Relaxed structures: Ni12AlAs3

In Ni12AlAs3, every As atom was replaced by P, Sb or Bi. Each began in the structure of Ni12AlAs3, and the atoms and the lattice relaxed within its symmetry.

Ni12AlAs3 (P4/mmm), relaxed in r2SCAN:
{"group": "P4/mmm", "cell": {"a": 3.541, "c": 14.183}, "sites": [["Al", "1c", 0.5, 0.5, 0], ["As", "1d", 0.5, 0.5, 0.5], ["As", "2h", 0.5, 0.5, 0.2454], ["Ni", "1a", 0, 0, 0], ["Ni", "1b", 0, 0, 0.5], ["Ni", "2g", 0, 0, 0.2521], ["Ni", "4i", 0, 0.5, 0.1254], ["Ni", "4i", 0, 0.5, 0.3752]]}

Ni12AlAs3 (P4/mmm), relaxed in r2SCAN+rVV10:
{"group": "P4/mmm", "cell": {"a": 3.53, "c": 14.136}, "sites": [["Al", "1c", 0.5, 0.5, 0], ["As", "1d", 0.5, 0.5, 0.5], ["As", "2h", 0.5, 0.5, 0.2457], ["Ni", "1a", 0, 0, 0], ["Ni", "1b", 0, 0, 0.5], ["Ni", "2g", 0, 0, 0.252], ["Ni", "4i", 0, 0.5, 0.1254], ["Ni", "4i", 0, 0.5, 0.3752]]}

Ni12AlAs3 (P4/mmm), relaxed in HSE06:
{"group": "P4/mmm", "cell": {"a": 3.535, "c": 14.11}, "sites": [["Al", "1c", 0.5, 0.5, 0], ["As", "1d", 0.5, 0.5, 0.5], ["As", "2h", 0.5, 0.5, 0.2453], ["Ni", "1a", 0, 0, 0], ["Ni", "1b", 0, 0, 0.5], ["Ni", "2g", 0, 0, 0.253], ["Ni", "4i", 0, 0.5, 0.1265], ["Ni", "4i", 0, 0.5, 0.3758]]}

Ni12AlAs3 (P4/mmm), relaxed in HSEsol:
{"group": "P4/mmm", "cell": {"a": 3.5, "c": 13.971}, "sites": [["Al", "1c", 0.5, 0.5, 0], ["As", "1d", 0.5, 0.5, 0.5], ["As", "2h", 0.5, 0.5, 0.2455], ["Ni", "1a", 0, 0, 0], ["Ni", "1b", 0, 0, 0.5], ["Ni", "2g", 0, 0, 0.2531], ["Ni", "4i", 0, 0.5, 0.1267], ["Ni", "4i", 0, 0.5, 0.3758]]}

Ni12AlP3 (P4/mmm), relaxed in PBEsol:
{"group": "P4/mmm", "cell": {"a": 3.465, "c": 13.854}, "sites": [["Al", "1c", 0.5, 0.5, 0], ["Ni", "1a", 0, 0, 0], ["Ni", "1b", 0, 0, 0.5], ["Ni", "2g", 0, 0, 0.2558], ["Ni", "4i", 0, 0.5, 0.1317], ["Ni", "4i", 0, 0.5, 0.3775], ["P", "1d", 0.5, 0.5, 0.5], ["P", "2h", 0.5, 0.5, 0.2468]]}

Ni12AlP3 (P4/mmm), relaxed in r2SCAN+rVV10:
{"group": "P4/mmm", "cell": {"a": 3.463, "c": 13.844}, "sites": [["Al", "1c", 0.5, 0.5, 0], ["Ni", "1a", 0, 0, 0], ["Ni", "1b", 0, 0, 0.5], ["Ni", "2g", 0, 0, 0.2556], ["Ni", "4i", 0, 0.5, 0.1316], ["Ni", "4i", 0, 0.5, 0.3775], ["P", "1d", 0.5, 0.5, 0.5], ["P", "2h", 0.5, 0.5, 0.2472]]}

Ni12AlP3 (P4/mmm), relaxed in HSE06:
{"group": "P4/mmm", "cell": {"a": 3.467, "c": 13.843}, "sites": [["Al", "1c", 0.5, 0.5, 0], ["Ni", "1a", 0, 0, 0], ["Ni", "1b", 0, 0, 0.5], ["Ni", "2g", 0, 0, 0.2566], ["Ni", "4i", 0, 0.5, 0.1325], ["Ni", "4i", 0, 0.5, 0.3781], ["P", "1d", 0.5, 0.5, 0.5], ["P", "2h", 0.5, 0.5, 0.2463]]}

Ni12AlP3 (P4/mmm), relaxed in HSEsol:
{"group": "P4/mmm", "cell": {"a": 3.434, "c": 13.714}, "sites": [["Al", "1c", 0.5, 0.5, 0], ["Ni", "1a", 0, 0, 0], ["Ni", "1b", 0, 0, 0.5], ["Ni", "2g", 0, 0, 0.2566], ["Ni", "4i", 0, 0.5, 0.1326], ["Ni", "4i", 0, 0.5, 0.378], ["P", "1d", 0.5, 0.5, 0.5], ["P", "2h", 0.5, 0.5, 0.2466]]}

Ni12AlSb3 (P4/mmm), relaxed in PBEsol:
{"group": "P4/mmm", "cell": {"a": 3.651, "c": 14.467}, "sites": [["Al", "1c", 0.5, 0.5, 0], ["Ni", "1a", 0, 0, 0], ["Ni", "1b", 0, 0, 0.5], ["Ni", "2g", 0, 0, 0.2475], ["Ni", "4i", 0, 0.5, 0.1174], ["Ni", "4i", 0, 0.5, 0.3726], ["Sb", "1d", 0.5, 0.5, 0.5], ["Sb", "2h", 0.5, 0.5, 0.2422]]}

Ni12AlSb3 (P4/mmm), relaxed in r2SCAN+rVV10:
{"group": "P4/mmm", "cell": {"a": 3.65, "c": 14.45}, "sites": [["Al", "1c", 0.5, 0.5, 0], ["Ni", "1a", 0, 0, 0], ["Ni", "1b", 0, 0, 0.5], ["Ni", "2g", 0, 0, 0.2472], ["Ni", "4i", 0, 0.5, 0.1171], ["Ni", "4i", 0, 0.5, 0.3725], ["Sb", "1d", 0.5, 0.5, 0.5], ["Sb", "2h", 0.5, 0.5, 0.2421]]}

Ni12AlSb3 (P4/mmm), relaxed in HSE06:
{"group": "P4/mmm", "cell": {"a": 3.658, "c": 14.43}, "sites": [["Al", "1c", 0.5, 0.5, 0], ["Ni", "1a", 0, 0, 0], ["Ni", "1b", 0, 0, 0.5], ["Ni", "2g", 0, 0, 0.2477], ["Ni", "4i", 0, 0.5, 0.1177], ["Ni", "4i", 0, 0.5, 0.3727], ["Sb", "1d", 0.5, 0.5, 0.5], ["Sb", "2h", 0.5, 0.5, 0.2419]]}

Ni12AlSb3 (P4/mmm), relaxed in HSEsol:
{"group": "P4/mmm", "cell": {"a": 3.621, "c": 14.29}, "sites": [["Al", "1c", 0.5, 0.5, 0], ["Ni", "1a", 0, 0, 0], ["Ni", "1b", 0, 0, 0.5], ["Ni", "2g", 0, 0, 0.2478], ["Ni", "4i", 0, 0.5, 0.1179], ["Ni", "4i", 0, 0.5, 0.3728], ["Sb", "1d", 0.5, 0.5, 0.5], ["Sb", "2h", 0.5, 0.5, 0.242]]}

Ni12AlBi3 (P4/mmm), relaxed in PBEsol:
{"group": "P4/mmm", "cell": {"a": 3.728, "c": 14.705}, "sites": [["Al", "1c", 0.5, 0.5, 0], ["Bi", "1d", 0.5, 0.5, 0.5], ["Bi", "2h", 0.5, 0.5, 0.2386], ["Ni", "1a", 0, 0, 0], ["Ni", "1b", 0, 0, 0.5], ["Ni", "2g", 0, 0, 0.2456], ["Ni", "4i", 0, 0.5, 0.1109], ["Ni", "4i", 0, 0.5, 0.3708]]}

Ni12AlBi3 (P4/mmm), relaxed in r2SCAN+rVV10:
{"group": "P4/mmm", "cell": {"a": 3.728, "c": 14.687}, "sites": [["Al", "1c", 0.5, 0.5, 0], ["Bi", "1d", 0.5, 0.5, 0.5], ["Bi", "2h", 0.5, 0.5, 0.2385], ["Ni", "1a", 0, 0, 0], ["Ni", "1b", 0, 0, 0.5], ["Ni", "2g", 0, 0, 0.2453], ["Ni", "4i", 0, 0.5, 0.1106], ["Ni", "4i", 0, 0.5, 0.3708]]}

Ni12AlBi3 (P4/mmm), relaxed in HSE06:
{"group": "P4/mmm", "cell": {"a": 3.739, "c": 14.632}, "sites": [["Al", "1c", 0.5, 0.5, 0], ["Bi", "1d", 0.5, 0.5, 0.5], ["Bi", "2h", 0.5, 0.5, 0.2383], ["Ni", "1a", 0, 0, 0], ["Ni", "1b", 0, 0, 0.5], ["Ni", "2g", 0, 0, 0.2454], ["Ni", "4i", 0, 0.5, 0.111], ["Ni", "4i", 0, 0.5, 0.371]]}

Ni12AlBi3 (P4/mmm), relaxed in HSEsol:
{"group": "P4/mmm", "cell": {"a": 3.699, "c": 14.481}, "sites": [["Al", "1c", 0.5, 0.5, 0], ["Bi", "1d", 0.5, 0.5, 0.5], ["Bi", "2h", 0.5, 0.5, 0.2386], ["Ni", "1a", 0, 0, 0], ["Ni", "1b", 0, 0, 0.5], ["Ni", "2g", 0, 0, 0.2456], ["Ni", "4i", 0, 0.5, 0.1116], ["Ni", "4i", 0, 0.5, 0.3711]]}

Ni12AlSb3 (P4/mmm), held on the lattice of Ni12AlAs3, relaxed in r2SCAN:
{"group": "P4/mmm", "cell": {"a": 3.541, "c": 14.183}, "sites": [["Al", "1c", 0.5, 0.5, 0], ["Ni", "1a", 0, 0, 0], ["Ni", "1b", 0, 0, 0.5], ["Ni", "2g", 0, 0, 0.2467], ["Ni", "4i", 0, 0.5, 0.117], ["Ni", "4i", 0, 0.5, 0.3724], ["Sb", "1d", 0.5, 0.5, 0.5], ["Sb", "2h", 0.5, 0.5, 0.2422]]}

Ni12AlSb3 (P4/mmm), held on the lattice of Ni12AlAs3, relaxed in PBEsol:
{"group": "P4/mmm", "cell": {"a": 3.532, "c": 14.137}, "sites": [["Al", "1c", 0.5, 0.5, 0], ["Ni", "1a", 0, 0, 0], ["Ni", "1b", 0, 0, 0.5], ["Ni", "2g", 0, 0, 0.2469], ["Ni", "4i", 0, 0.5, 0.1173], ["Ni", "4i", 0, 0.5, 0.3725], ["Sb", "1d", 0.5, 0.5, 0.5], ["Sb", "2h", 0.5, 0.5, 0.2424]]}

Ni12AlSb3 (P4/mmm), held on the lattice of Ni12AlAs3, relaxed in r2SCAN+rVV10:
{"group": "P4/mmm", "cell": {"a": 3.53, "c": 14.136}, "sites": [["Al", "1c", 0.5, 0.5, 0], ["Ni", "1a", 0, 0, 0], ["Ni", "1b", 0, 0, 0.5], ["Ni", "2g", 0, 0, 0.2467], ["Ni", "4i", 0, 0.5, 0.1171], ["Ni", "4i", 0, 0.5, 0.3724], ["Sb", "1d", 0.5, 0.5, 0.5], ["Sb", "2h", 0.5, 0.5, 0.2423]]}

Ni12AlSb3 (P4/mmm), held on the lattice of Ni12AlAs3, relaxed in HSE06:
{"group": "P4/mmm", "cell": {"a": 3.535, "c": 14.11}, "sites": [["Al", "1c", 0.5, 0.5, 0], ["Ni", "1a", 0, 0, 0], ["Ni", "1b", 0, 0, 0.5], ["Ni", "2g", 0, 0, 0.2471], ["Ni", "4i", 0, 0.5, 0.1174], ["Ni", "4i", 0, 0.5, 0.3725], ["Sb", "1d", 0.5, 0.5, 0.5], ["Sb", "2h", 0.5, 0.5, 0.242]]}

Ni12AlSb3 (P4/mmm), held on the lattice of Ni12AlAs3, relaxed in HSEsol:
{"group": "P4/mmm", "cell": {"a": 3.5, "c": 13.971}, "sites": [["Al", "1c", 0.5, 0.5, 0], ["Ni", "1a", 0, 0, 0], ["Ni", "1b", 0, 0, 0.5], ["Ni", "2g", 0, 0, 0.2471], ["Ni", "4i", 0, 0.5, 0.1175], ["Ni", "4i", 0, 0.5, 0.3725], ["Sb", "1d", 0.5, 0.5, 0.5], ["Sb", "2h", 0.5, 0.5, 0.2421]]}
